Relaxed structures from a DFT study of Ti on Si's site in Si2CN4 (Aea2)

They can include metastable forms and reference structures, such as a clean host or a free molecule. Learned potentials proposed many of the starting structures, and made any amorphous part.

A periodic cell (C12N48Si23Ti), relaxed in r2SCAN:
84
Lattice="10.9346 0 0 5.4673 -6.963 -7.2743 5.4673 6.963 -7.2743" pbc="T T T"
C 16.385 0.031 -14.336
C 10.834 -0.178 -14.204
N 13.809 -1.167 -11.883
N 19.315 -1.185 -11.91
C 13.673 0.03 -11.85
C 19.143 0.009 -11.914
N 18.963 1.198 -11.855
N 13.534 1.225 -11.751
Si 7.716 -4.159 -9.759
Si 13.152 -4.154 -9.71
Si 10.422 -2.799 -9.72
Si 15.882 -2.825 -9.735
Si 11.47 2.84 -9.715
Si 16.959 2.784 -9.729
Si 8.719 4.135 -9.685
Si 14.239 4.153 -9.689
N 10.741 -1.165 -9.455
C 10.933 0.024 -9.479
C 16.424 -0.034 -9.474
N 16.627 1.149 -9.509
N 16.216 -1.217 -9.373
N 11.118 1.214 -9.438
N 17.112 -3.825 -9.088
N 11.647 -3.753 -8.961
N 8.913 -3.191 -8.974
N 7.525 3.137 -8.951
N 12.984 3.212 -8.969
N 15.734 3.704 -8.956
N 10.25 3.799 -8.961
N 14.399 -3.236 -8.944
Ti 5.898 -4.22 -7.266
Si 11.475 -4.121 -7.285
Si 8.754 -2.837 -7.292
Si 14.148 -2.758 -7.298
Si 7.709 2.767 -7.281
Si 13.138 2.845 -7.295
Si 15.92 4.021 -7.284
Si 10.404 4.169 -7.29
N 13.573 -1.177 -7.212
C 8.244 -0.033 -7.058
C 13.555 0.026 -7.138
N 11.047 -5.733 -7.02
N 8.279 -1.238 -7.019
N 8.211 1.172 -7.038
N 13.519 1.224 -7.016
N 5.514 5.591 -6.988
N 10.781 5.796 -7.044
N 5.262 -5.939 -6.817
N 14.384 3.779 -6.556
N 7.602 -3.847 -6.511
N 12.994 -3.79 -6.536
N 10.283 -3.121 -6.543
N 15.644 -2.953 -6.481
N 6.173 3.021 -6.533
N 11.63 3.209 -6.544
N 8.883 3.805 -6.548
Si 13.142 -4.139 -4.86
Si 10.421 -2.784 -4.859
Si 11.486 2.85 -4.868
Si 8.738 4.176 -4.877
Si 14.239 4.157 -4.888
Si 7.695 -4.123 -4.827
Si 4.909 -2.751 -4.801
Si 6.031 2.804 -4.837
N 10.813 -1.164 -4.585
C 10.951 0.034 -4.619
N 11.085 1.232 -4.591
C 5.463 0.024 -4.461
N 5.653 1.211 -4.455
N 5.27 -1.162 -4.383
N 13.032 3.17 -4.158
N 6.151 -3.761 -4.124
N 11.625 -3.776 -4.118
N 3.405 -3.175 -4.081
N 8.902 -3.124 -4.1
N 7.546 3.192 -4.109
N 4.818 3.812 -4.128
N 10.264 3.839 -4.144
C 2.735 -0.017 -2.189
C 8.243 -0.005 -2.163
N 2.612 1.183 -2.189
N 7.981 1.168 -2.2
N 2.849 -1.214 -2.121
N 8.505 -1.179 -2.067

A periodic cell (C12N48Si23Ti, charge +2), relaxed in r2SCAN:
84
Lattice="10.9346 0 0 5.4673 -6.963 -7.2743 5.4673 6.963 -7.2743" pbc="T T T"
C 16.427 -0.043 -14.288
C 21.1 0.402 -13.994
N 13.447 1.14 -12.185
C 13.61 -0.046 -12
N 19.311 -1.254 -11.769
N 13.725 -1.232 -11.821
C 19.123 -0.058 -11.774
N 18.957 1.141 -11.743
Si 13.183 -4.231 -9.746
Si 7.728 -4.053 -9.733
Si 10.508 -2.855 -9.742
Si 15.865 -2.679 -9.742
Si 11.504 2.764 -9.669
Si 16.948 2.956 -9.663
Si 14.178 4.124 -9.686
Si 8.819 4.236 -9.718
N 10.934 -1.239 -9.541
N 16.102 -1.028 -9.482
C 10.975 -0.034 -9.5
C 16.332 0.158 -9.43
N 11.008 1.171 -9.412
N 16.537 1.346 -9.32
N 11.679 -3.858 -8.966
N 17.165 -3.563 -9.023
N 8.979 -3.155 -8.976
N 14.398 -3.238 -8.988
N 7.54 3.374 -8.963
N 10.321 3.834 -8.962
N 13.053 3.032 -8.936
N 15.743 4.004 -8.935
Ti 6.43 -4.6 -7.504
Si 11.452 -4.21 -7.286
Si 14.177 -3.023 -7.313
Si 8.853 -2.671 -7.311
Si 13.186 2.66 -7.257
Si 7.684 2.961 -7.306
Si 10.501 4.118 -7.26
Si 15.802 4.305 -7.253
N 8.515 -1.04 -7.124
C 8.22 0.134 -7.129
N 7.913 1.3 -7.09
N 10.935 -5.796 -7.032
C 13.851 -0.182 -6.987
N 13.591 1.002 -6.986
N 14.119 -1.375 -6.936
N 10.967 5.715 -6.937
N 15.746 6.187 -6.936
N 12.981 -3.934 -6.514
N 15.65 -3.879 -6.485
N 7.663 -3.652 -6.511
N 10.335 -3.114 -6.546
N 11.654 3.042 -6.525
N 6.186 3.437 -6.538
N 8.95 3.832 -6.544
N 14.353 3.752 -6.524
N 4.962 -5.346 -6.379
N 5.459 -1.35 -5.09
C 5.562 -0.134 -5.003
Si 7.754 -4.152 -4.854
Si 5.015 -2.969 -4.872
Si 10.446 -2.803 -4.852
N 5.667 1.071 -4.914
Si 6.028 2.763 -4.933
Si 8.747 4.135 -4.864
Si 13.149 -4.191 -4.801
Si 11.46 2.784 -4.827
Si 14.227 4.093 -4.841
N 10.747 -1.173 -4.567
C 10.876 0.021 -4.536
N 10.99 1.22 -4.418
N 7.554 3.076 -4.152
N 6.241 -3.831 -4.071
N 11.663 -3.741 -4.079
N 8.963 -3.25 -4.065
N 3.481 -3.175 -4.111
N 13.04 3.062 -4.135
N 4.809 3.675 -4.117
N 10.29 3.869 -4.134
N 8.087 -1.281 -2.227
N 3.042 -0.996 -2.225
C 8.111 -0.075 -2.215
N 8.128 1.13 -2.122
C 2.657 0.112 -1.993
N 2.229 1.262 -1.729

A periodic cell (C12N48Si23Ti, charge -2), relaxed in r2SCAN:
84
Lattice="10.9346 0 0 5.4673 -6.963 -7.2743 5.4673 6.963 -7.2743" pbc="T T T"
C 16.441 0.012 -14.318
C 21.492 -0.046 -14.328
N 13.331 1.219 -11.959
N 19.298 -1.172 -11.889
C 19.151 0.025 -11.894
C 13.644 0.054 -11.9
N 13.957 -1.111 -11.786
N 18.998 1.219 -11.831
Si 7.813 -4.293 -9.816
Si 13.141 -4.144 -9.694
Si 10.409 -2.8 -9.705
Si 16.914 2.699 -9.662
Si 11.443 2.865 -9.698
Si 14.216 4.126 -9.688
N 16.537 -1.331 -9.559
Si 8.668 4.128 -9.603
Si 16.043 -2.998 -9.536
N 10.761 -1.163 -9.479
C 16.55 -0.13 -9.482
C 10.936 0.028 -9.495
N 11.112 1.221 -9.455
N 17.193 -4.259 -9.27
N 16.563 1.086 -9.32
N 8.901 -3.197 -8.98
N 11.628 -3.755 -8.936
N 14.386 -3.276 -8.902
N 7.493 3.099 -8.898
N 12.953 3.219 -8.938
N 15.712 3.706 -8.946
N 10.213 3.777 -8.902
Ti 5.734 -4.049 -7.369
N 13.42 -1.136 -7.398
Si 11.468 -4.115 -7.258
Si 8.735 -2.802 -7.305
Si 14.116 -2.695 -7.283
Si 13.132 2.861 -7.26
Si 15.904 4.159 -7.29
N 8.537 -1.119 -7.156
C 13.491 0.054 -7.209
Si 7.677 2.825 -7.21
Si 10.399 4.155 -7.235
N 11.133 -5.757 -7.007
N 15.779 -5.836 -7.033
C 8.311 0.054 -7.035
N 13.546 1.243 -6.995
N 5.43 5.728 -6.996
N 10.827 5.779 -7.026
N 8.117 1.235 -6.856
N 14.369 3.834 -6.567
N 12.952 -3.722 -6.485
N 7.505 -3.629 -6.527
N 10.242 -3.176 -6.518
N 6.153 3.161 -6.508
N 11.617 3.188 -6.501
N 8.879 3.849 -6.483
N 15.524 -2.733 -6.377
Si 7.582 -4.069 -4.907
Si 14.235 4.172 -4.895
Si 13.12 -4.122 -4.822
Si 10.383 -2.865 -4.825
Si 11.499 2.804 -4.806
Si 6.028 2.862 -4.834
Si 8.801 4.197 -4.782
Si 4.822 -2.662 -4.738
N 11.173 1.133 -4.679
C 10.983 -0.053 -4.631
N 5.69 1.231 -4.577
N 10.801 -1.248 -4.537
C 5.423 0.073 -4.399
N 5.164 -1.086 -4.161
N 13.091 3.124 -4.205
N 11.579 -3.872 -4.073
N 6.092 -3.682 -4.088
N 8.856 -3.2 -4.085
N 7.527 3.256 -4.08
N 4.805 3.828 -4.111
N 3.334 -3.14 -3.996
N 10.272 3.732 -4.043
N 3.097 1.127 -2.423
N 7.916 1.15 -2.278
C 2.94 -0.053 -2.217
C 8.203 -0.017 -2.214
N 8.471 -1.191 -2.114
N 2.792 -1.23 -1.96

A periodic cell (C12N48Si23Ti, charge -2, atomic moments summing to 1.6 μB), relaxed in r2SCAN:
84
Lattice="10.9346 0 0 5.4673 -6.963 -7.2743 5.4673 6.963 -7.2743" pbc="T T T"
C 16.433 0.034 -14.339
C 21.502 -0.225 -14.213
N 19.31 -1.18 -11.921
C 19.148 0.017 -11.908
N 13.96 -1.103 -11.813
C 13.64 0.065 -11.842
N 13.324 1.227 -11.801
N 18.961 1.204 -11.818
Si 7.744 -4.201 -9.769
Si 13.194 -4.114 -9.696
Si 15.97 -2.931 -9.695
Si 10.432 -2.793 -9.719
Si 16.932 2.737 -9.701
Si 11.448 2.885 -9.728
Si 14.233 4.145 -9.691
Si 8.677 4.128 -9.636
N 10.746 -1.142 -9.517
C 16.457 -0.094 -9.466
C 10.924 0.05 -9.525
N 16.543 1.114 -9.458
N 11.095 1.244 -9.477
N 16.369 -1.292 -9.415
N 17.145 -3.992 -9.176
N 11.68 -3.721 -8.952
N 8.936 -3.203 -8.985
N 12.96 3.234 -8.961
N 14.441 -3.227 -8.907
N 7.509 3.078 -8.925
N 15.726 3.704 -8.947
N 10.222 3.804 -8.928
N 13.366 -1.149 -7.415
Si 11.509 -4.094 -7.276
Si 8.746 -2.87 -7.296
Si 14.158 -2.668 -7.272
Si 13.129 2.856 -7.291
Si 15.932 4.061 -7.271
Si 10.393 4.176 -7.265
Ti 5.671 -4.274 -7.213
C 13.446 0.042 -7.233
Si 7.706 2.767 -7.242
N 11.157 -5.74 -7.054
N 8.453 -1.193 -7.125
C 8.323 -0.004 -7.05
N 13.509 1.232 -7.021
N 10.784 5.804 -7.021
N 15.665 -6.052 -6.917
N 8.226 1.198 -6.916
N 5.554 5.584 -6.901
N 14.377 3.789 -6.566
N 7.595 -3.788 -6.53
N 13.005 -3.736 -6.506
N 10.294 -3.144 -6.533
N 6.165 3.015 -6.522
N 11.619 3.21 -6.534
N 8.868 3.842 -6.524
N 15.59 -2.625 -6.411
Si 7.618 -4.074 -4.896
Si 11.505 2.828 -4.853
Si 14.245 4.157 -4.897
Si 13.15 -4.124 -4.84
Si 10.403 -2.832 -4.845
Si 4.858 -2.626 -4.763
Si 6.051 2.832 -4.824
Si 8.774 4.223 -4.843
N 10.791 -1.204 -4.558
C 10.962 -0.009 -4.63
N 11.132 1.183 -4.65
N 5.754 1.223 -4.444
C 5.445 0.071 -4.302
N 13.065 3.147 -4.186
N 11.614 -3.82 -4.097
N 6.116 -3.658 -4.115
N 8.891 -3.175 -4.085
N 5.149 -1.08 -4.082
N 7.554 3.261 -4.09
N 4.82 3.813 -4.125
N 10.279 3.802 -4.132
N 3.37 -3.149 -4.029
N 2.836 1.148 -2.34
C 2.786 -0.047 -2.199
C 8.257 0.012 -2.199
N 8.009 1.189 -2.25
N 8.493 -1.17 -2.112
N 2.745 -1.245 -2.01

A periodic cell (C12N48Si23Ti, charge -4), relaxed in r2SCAN:
84
Lattice="10.9346 0 0 5.4673 -6.963 -7.2743 5.4673 6.963 -7.2743" pbc="T T T"
C 10.808 -0.049 -14.282
C 16.412 -0.006 -14.281
N 13.563 -1.189 -12.067
C 13.51 0.011 -11.968
N 19.493 -1.134 -11.889
C 19.232 0.04 -11.857
N 13.434 1.207 -11.82
N 18.976 1.217 -11.76
N 15.709 -2.929 -11.376
Si 13.206 -4.155 -9.672
Si 10.495 -2.818 -9.694
Si 15.871 -2.518 -9.659
N 15.422 -0.782 -9.692
Si 11.486 2.838 -9.674
Si 16.98 2.854 -9.668
Si 14.213 4.097 -9.671
Si 7.633 -4.154 -9.621
Si 8.783 4.207 -9.64
N 11.041 -1.204 -9.542
C 11.062 0 -9.51
C 16.049 0.234 -9.54
N 11.084 1.206 -9.424
N 16.728 1.225 -9.322
N 8.998 -3.07 -8.967
N 11.681 -3.816 -8.923
N 14.387 -3.217 -8.884
N 7.546 3.238 -8.925
N 12.996 3.156 -8.894
N 10.284 3.786 -8.888
N 15.732 3.774 -8.928
Ti 16.811 -4.08 -7.967
Si 8.728 -2.861 -7.3
Si 7.714 2.811 -7.27
Si 11.492 -4.144 -7.241
Si 14.183 -2.766 -7.229
Si 13.11 2.845 -7.169
Si 10.469 4.088 -7.178
Si 15.924 4.141 -7.245
N 13.485 -1.196 -7.114
C 13.535 0.01 -7.06
N 8.136 1.193 -7.084
N 11.136 -5.775 -6.955
N 16.181 -5.821 -7.008
N 8.449 -1.192 -6.951
C 8.284 -0.005 -7.047
N 13.573 1.213 -6.961
N 5.499 5.689 -6.951
N 10.754 5.771 -7.001
N 7.531 -3.785 -6.559
N 13.002 -3.802 -6.477
N 10.279 -3.177 -6.507
N 15.673 -2.902 -6.489
N 6.19 3.104 -6.52
N 8.91 3.769 -6.507
N 14.404 3.793 -6.508
N 11.661 3.204 -6.388
Si 7.616 -4.12 -4.921
N 10.899 1.169 -4.942
Si 8.739 4.204 -4.854
Si 13.162 -4.118 -4.802
Si 4.934 -2.775 -4.847
Si 10.39 -2.825 -4.83
Si 6.066 2.814 -4.834
Si 14.268 4.15 -4.828
C 10.82 -0.009 -4.722
N 5.727 1.184 -4.572
N 10.735 -1.206 -4.506
C 5.51 0.002 -4.481
N 5.305 -1.175 -4.322
Si 11.424 2.736 -4.341
N 6.146 -3.755 -4.075
N 11.63 -3.776 -4.075
N 8.879 -3.218 -4.077
N 7.577 3.171 -4.076
N 13.08 3.241 -4.065
N 4.868 3.79 -4.101
N 3.427 -3.143 -4.042
N 11.371 2.226 -2.576
N 3.065 1.263 -2.269
C 8.219 -0.038 -2.179
C 3.004 0.066 -2.19
N 8.015 1.146 -2.205
N 8.384 -1.232 -2.103
N 2.959 -1.148 -2.057

A periodic cell (C12N48Si23Ti, charge -4, atomic moments summing to 1.4 μB), relaxed in r2SCAN:
84
Lattice="10.9346 0 0 5.4673 -6.963 -7.2743 5.4673 6.963 -7.2743" pbc="T T T"
C 16.401 -0.01 -14.292
C 10.846 -0.039 -14.218
N 13.568 -1.178 -12.077
C 13.523 0.024 -11.977
N 19.458 -1.153 -11.871
C 19.199 0.022 -11.855
N 13.457 1.22 -11.83
N 18.931 1.196 -11.77
N 15.712 -2.913 -11.351
Si 7.738 -4.328 -9.729
Si 13.192 -4.128 -9.667
Si 10.437 -2.857 -9.686
N 15.296 -0.715 -9.713
Si 11.505 2.816 -9.674
Si 16.968 2.868 -9.673
Si 14.216 4.121 -9.664
Si 15.86 -2.43 -9.629
C 15.944 0.289 -9.566
Si 8.789 4.141 -9.639
N 10.887 -1.227 -9.468
C 11.009 -0.028 -9.482
N 11.128 1.173 -9.441
N 16.667 1.248 -9.344
N 8.927 -3.188 -8.966
N 11.647 -3.829 -8.927
N 14.352 -3.171 -8.89
N 7.542 3.203 -8.923
N 13.007 3.158 -8.891
N 10.287 3.739 -8.882
N 15.748 3.827 -8.934
Ti 16.817 -4.061 -7.939
Si 8.736 -2.859 -7.292
Si 7.709 2.81 -7.26
Si 11.487 -4.152 -7.239
Si 14.172 -2.757 -7.226
Si 13.118 2.851 -7.165
Si 10.467 4.079 -7.18
Si 15.939 4.165 -7.248
N 8.526 -1.174 -7.055
N 13.467 -1.191 -7.069
C 8.313 0.005 -7.085
N 8.127 1.198 -7.061
C 13.527 0.015 -7.032
N 10.754 5.765 -7.037
N 5.313 -5.812 -6.934
N 11.111 -5.778 -6.946
N 13.572 1.22 -6.945
N 5.515 5.693 -6.89
N 12.999 -3.815 -6.484
N 7.544 -3.718 -6.521
N 10.288 -3.167 -6.511
N 15.657 -2.902 -6.478
N 6.186 3.105 -6.52
N 8.911 3.77 -6.502
N 14.411 3.816 -6.535
N 11.666 3.214 -6.379
Si 7.636 -4.102 -4.912
N 10.822 1.222 -4.885
Si 14.284 4.15 -4.86
Si 13.155 -4.129 -4.809
Si 4.938 -2.783 -4.84
Si 10.396 -2.798 -4.833
Si 6.072 2.81 -4.834
Si 8.745 4.215 -4.845
C 10.782 0.034 -4.706
N 5.759 1.174 -4.571
N 10.728 -1.171 -4.527
C 5.513 -0.002 -4.475
N 5.279 -1.174 -4.31
Si 11.445 2.781 -4.349
N 6.16 -3.754 -4.066
N 11.637 -3.745 -4.076
N 8.895 -3.198 -4.064
N 7.575 3.183 -4.074
N 13.141 3.169 -4.133
N 4.865 3.782 -4.1
N 3.437 -3.185 -4.039
N 11.51 2.266 -2.566
N 3.223 1.162 -2.414
C 3.084 -0.024 -2.261
C 8.215 -0.013 -2.171
N 8.047 1.178 -2.18
N 8.349 -1.212 -2.111
N 2.949 -1.213 -2.043

A periodic cell (C12N48Si23Ti, charge -3, atomic moments summing to 0.8 μB), relaxed in r2SCAN:
84
Lattice="10.9346 0 0 5.4673 -6.963 -7.2743 5.4673 6.963 -7.2743" pbc="T T T"
C 16.395 0.018 -14.332
C 10.707 0.035 -13.989
N 13.75 -1.155 -12.056
C 13.612 0.038 -11.941
N 19.33 -1.196 -11.845
C 19.105 -0.01 -11.844
N 13.471 1.226 -11.78
N 18.848 1.167 -11.773
N 15.757 -3.065 -11.337
Si 7.857 -4.485 -9.788
Si 13.193 -4.103 -9.67
Si 10.401 -2.862 -9.69
N 15.526 -0.841 -9.729
Si 11.505 2.813 -9.706
Si 16.939 2.892 -9.663
Si 8.768 4.133 -9.658
Si 14.213 4.166 -9.684
Si 15.974 -2.565 -9.601
N 10.699 -1.2 -9.488
C 10.944 -0.02 -9.495
C 16.05 0.227 -9.549
N 11.18 1.164 -9.447
N 16.596 1.288 -9.304
N 17.366 -5.027 -9.183
N 8.911 -3.303 -8.966
N 11.662 -3.757 -8.926
N 14.407 -3.211 -8.886
N 7.527 3.21 -8.92
N 13.01 3.178 -8.928
N 10.275 3.727 -8.913
N 15.739 3.888 -8.93
Ti 5.833 -4.124 -7.69
Si 8.709 -2.873 -7.312
Si 7.695 2.818 -7.257
Si 10.435 4.133 -7.252
Si 11.477 -4.114 -7.25
Si 14.141 -2.725 -7.245
N 8.438 -1.184 -7.178
N 13.369 -1.178 -7.219
Si 13.165 2.849 -7.24
Si 15.923 4.236 -7.238
C 8.251 0 -7.123
C 13.467 0.021 -7.116
N 10.774 5.786 -7.061
N 11.082 -5.749 -7.001
N 8.085 1.195 -7.022
N 13.544 1.221 -6.966
N 5.422 5.779 -6.859
N 5.118 -5.752 -6.53
N 7.544 -3.755 -6.518
N 12.984 -3.793 -6.484
N 10.267 -3.136 -6.524
N 15.608 -2.765 -6.465
N 6.186 3.183 -6.52
N 11.67 3.238 -6.477
N 8.931 3.762 -6.504
N 14.395 3.814 -6.526
Si 7.634 -4.107 -4.893
Si 13.134 -4.142 -4.814
Si 10.389 -2.785 -4.842
Si 4.912 -2.738 -4.828
N 10.99 1.239 -4.76
Si 6.065 2.832 -4.846
Si 11.482 2.872 -4.771
Si 14.234 4.13 -4.845
Si 8.782 4.194 -4.835
C 10.867 0.048 -4.66
N 5.823 1.174 -4.656
N 10.725 -1.15 -4.544
C 5.534 0.016 -4.493
N 5.267 -1.142 -4.271
N 6.147 -3.73 -4.086
N 11.619 -3.737 -4.074
N 8.885 -3.165 -4.081
N 13.056 3.119 -4.13
N 7.562 3.233 -4.072
N 4.817 3.755 -4.099
N 3.422 -3.205 -4.046
N 3.467 1.096 -2.675
C 3.222 -0.055 -2.391
C 8.179 0.011 -2.188
N 8.007 1.2 -2.203
N 2.984 -1.202 -2.067
N 8.311 -1.187 -2.123

A periodic cell (C12N48Si23Ti, charge -1, atomic moments summing to 0.9 μB), relaxed in r2SCAN:
84
Lattice="10.9346 0 0 5.4673 -6.963 -7.2743 5.4673 6.963 -7.2743" pbc="T T T"
C 16.424 0.026 -14.342
C 21.578 -0.161 -14.204
N 19.297 -1.183 -11.899
C 19.141 0.013 -11.901
C 13.659 0.053 -11.856
N 13.962 -1.117 -11.816
N 13.361 1.221 -11.828
N 18.972 1.204 -11.835
Si 7.735 -4.203 -9.766
Si 13.173 -4.118 -9.7
Si 15.953 -2.913 -9.706
Si 10.421 -2.791 -9.718
Si 16.926 2.738 -9.705
Si 11.45 2.871 -9.72
Si 14.231 4.154 -9.692
Si 8.673 4.122 -9.641
N 10.745 -1.148 -9.492
C 16.449 -0.091 -9.463
C 10.93 0.042 -9.502
N 16.527 1.115 -9.468
N 11.112 1.234 -9.455
N 16.369 -1.292 -9.396
N 17.133 -3.973 -9.132
N 11.662 -3.727 -8.953
N 8.92 -3.202 -8.978
N 12.963 3.238 -8.962
N 14.428 -3.227 -8.921
N 7.502 3.078 -8.927
N 15.722 3.706 -8.947
N 10.221 3.799 -8.939
Si 11.495 -4.108 -7.279
Si 8.749 -2.839 -7.296
Si 14.146 -2.697 -7.283
N 13.436 -1.151 -7.333
Si 13.129 2.861 -7.291
Si 15.915 4.074 -7.278
Si 10.392 4.172 -7.273
Ti 5.781 -4.232 -7.224
C 13.494 0.047 -7.196
Si 7.692 2.779 -7.241
N 11.133 -5.745 -7.055
N 8.436 -1.182 -7.115
C 8.297 0.007 -7.036
N 13.532 1.241 -7.025
N 5.505 5.624 -6.958
N 10.786 5.796 -7.025
N 15.847 -5.954 -6.852
N 8.181 1.204 -6.895
N 14.371 3.804 -6.563
N 7.58 -3.757 -6.513
N 12.996 -3.75 -6.514
N 10.28 -3.152 -6.536
N 6.156 3.055 -6.522
N 11.616 3.203 -6.538
N 8.868 3.84 -6.53
N 15.597 -2.778 -6.429
Si 7.639 -4.085 -4.868
Si 11.5 2.822 -4.86
Si 8.767 4.206 -4.85
Si 14.233 4.161 -4.891
Si 13.136 -4.133 -4.844
Si 10.405 -2.827 -4.849
Si 4.852 -2.672 -4.767
Si 6.038 2.836 -4.83
N 10.801 -1.205 -4.564
C 10.969 -0.011 -4.63
N 11.141 1.182 -4.642
N 5.717 1.225 -4.478
C 5.438 0.061 -4.378
N 5.164 -1.101 -4.196
N 13.053 3.15 -4.173
N 11.604 -3.822 -4.1
N 6.115 -3.693 -4.118
N 8.89 -3.164 -4.089
N 7.542 3.256 -4.092
N 4.811 3.817 -4.123
N 10.269 3.786 -4.128
N 3.364 -3.158 -4.036
N 2.8 1.152 -2.305
C 2.772 -0.048 -2.19
C 8.253 0.015 -2.198
N 8.005 1.192 -2.243
N 8.495 -1.165 -2.11
N 2.752 -1.246 -2.02

A periodic cell (C12N48Si23Ti, charge -4), relaxed in r2SCAN:
84
Lattice="10.9346 0 0 5.4673 -6.963 -7.2743 5.4673 6.963 -7.2743" pbc="T T T"
C 21.575 -0.066 -14.264
C 16.458 -0.008 -14.32
N 13.297 1.183 -12.08
C 13.675 0.046 -11.967
N 19.366 -1.158 -11.893
C 19.198 0.039 -11.886
N 14.07 -1.087 -11.814
N 19.022 1.233 -11.811
Si 7.807 -4.255 -9.81
Si 14.06 4.247 -9.759
Si 13.135 -4.285 -9.743
Si 10.44 -2.85 -9.726
Si 11.445 2.834 -9.712
Si 16.852 2.79 -9.662
N 16.408 -1.267 -9.555
N 10.778 -1.197 -9.567
Si 8.679 4.15 -9.602
Si 15.991 -2.976 -9.53
C 16.454 -0.062 -9.491
C 10.954 -0.008 -9.515
N 11.127 1.182 -9.411
N 17.196 -4.175 -9.252
N 16.498 1.157 -9.344
N 8.915 -3.181 -8.985
N 15.642 3.828 -8.976
N 11.643 -3.771 -8.925
N 14.374 -3.359 -8.898
N 7.448 3.165 -8.9
N 12.947 3.162 -8.935
N 10.196 3.716 -8.891
N 13.449 -1.15 -7.454
Si 11.496 -4.132 -7.262
Ti 5.723 -3.998 -7.348
Si 8.757 -2.801 -7.308
Si 14.145 -2.717 -7.291
Si 13.122 2.837 -7.27
Si 15.884 4.143 -7.285
N 8.593 -1.112 -7.159
C 13.497 0.033 -7.213
Si 7.644 2.839 -7.219
Si 10.391 4.13 -7.24
C 8.353 0.063 -7.082
N 11.151 -5.777 -6.974
N 15.935 -5.845 -6.98
N 13.515 1.216 -6.959
N 8.168 1.251 -6.966
N 10.828 5.76 -7.049
N 5.446 5.69 -6.904
N 14.345 3.822 -6.566
N 12.969 -3.723 -6.472
N 7.507 -3.599 -6.539
N 10.259 -3.196 -6.527
N 6.112 3.085 -6.508
N 11.607 3.168 -6.494
N 8.863 3.851 -6.49
N 15.523 -2.711 -6.335
Si 7.567 -4.091 -4.927
Si 14.262 4.155 -4.892
Si 13.157 -4.085 -4.803
Si 10.362 -2.889 -4.832
Si 6.05 2.707 -4.797
Si 11.492 2.804 -4.796
Si 8.795 4.2 -4.784
Si 4.9 -2.529 -4.68
N 10.716 -1.241 -4.567
C 10.944 -0.053 -4.619
N 11.191 1.127 -4.639
N 5.825 1.13 -4.433
N 13.076 3.153 -4.199
N 6.072 -3.783 -4.112
N 11.602 -3.831 -4.073
N 8.879 -3.311 -4.101
N 7.521 3.329 -4.084
N 4.805 3.743 -4.117
N 3.356 -3.082 -3.991
N 5.391 -1.107 -4.04
N 10.274 3.741 -4.046
C 6.102 -0.016 -3.862
C 7.392 -0.074 -2.855
N 7.869 -1.264 -2.577
N 7.89 1.048 -2.378
N 3.053 1.155 -2.406
C 2.96 -0.028 -2.198
N 2.855 -1.205 -1.914

A periodic cell (C12N48Si23Ti), relaxed in HSE06:
84
Lattice="10.9346 0 0 5.4673 -6.963 -7.2743 5.4673 6.963 -7.2743" pbc="T T T"
C 16.387 0.028 -14.338
C 10.85 -0.171 -14.227
N 13.819 -1.159 -11.894
N 19.322 -1.176 -11.919
C 13.675 0.03 -11.86
C 19.144 0.01 -11.917
N 18.959 1.192 -11.864
N 13.529 1.219 -11.77
Si 7.716 -4.159 -9.748
Si 13.152 -4.153 -9.704
Si 10.421 -2.798 -9.715
Si 15.879 -2.825 -9.728
Si 11.468 2.838 -9.71
Si 16.957 2.782 -9.722
Si 8.717 4.134 -9.679
Si 14.234 4.153 -9.684
N 10.739 -1.16 -9.464
C 10.933 0.023 -9.482
C 16.424 -0.034 -9.477
N 16.63 1.142 -9.513
N 16.216 -1.211 -9.385
N 11.123 1.206 -9.448
N 17.114 -3.815 -9.066
N 11.649 -3.747 -8.955
N 8.915 -3.194 -8.964
N 12.978 3.216 -8.962
N 15.726 3.698 -8.952
N 10.245 3.793 -8.953
N 14.397 -3.237 -8.936
N 7.519 3.142 -8.942
Ti 5.9 -4.21 -7.261
Si 11.47 -4.123 -7.282
Si 8.749 -2.834 -7.286
Si 14.145 -2.761 -7.293
Si 7.711 2.771 -7.274
Si 13.143 2.845 -7.29
Si 15.92 4.026 -7.282
Si 10.408 4.168 -7.285
N 13.597 -1.168 -7.206
C 8.238 -0.03 -7.058
C 13.568 0.028 -7.133
N 11.059 -5.744 -7.031
N 8.283 -1.228 -7.025
N 8.196 1.168 -7.041
N 13.522 1.22 -7.022
N 5.515 5.603 -7.012
N 10.776 5.801 -7.048
N 5.289 -5.937 -6.852
N 7.582 -3.831 -6.506
N 12.983 -3.78 -6.528
N 10.273 -3.134 -6.534
N 15.64 -2.979 -6.477
N 6.177 3.035 -6.527
N 11.636 3.214 -6.537
N 8.891 3.799 -6.538
N 14.387 3.777 -6.544
Si 13.142 -4.14 -4.856
Si 10.421 -2.787 -4.853
Si 11.483 2.845 -4.865
Si 8.738 4.176 -4.867
Si 14.234 4.158 -4.877
Si 7.693 -4.122 -4.821
Si 4.911 -2.759 -4.798
Si 6.028 2.805 -4.832
N 10.808 -1.161 -4.595
C 10.95 0.029 -4.623
N 11.091 1.22 -4.6
C 5.464 0.021 -4.476
N 5.658 1.2 -4.475
N 5.267 -1.159 -4.405
N 6.153 -3.758 -4.115
N 11.628 -3.774 -4.11
N 3.407 -3.18 -4.075
N 8.904 -3.129 -4.094
N 7.54 3.197 -4.101
N 13.02 3.18 -4.145
N 4.811 3.802 -4.119
N 10.261 3.827 -4.134
C 2.729 -0.018 -2.193
C 8.246 -0.004 -2.17
N 2.603 1.175 -2.198
N 7.985 1.164 -2.208
N 2.849 -1.209 -2.131
N 8.507 -1.172 -2.081
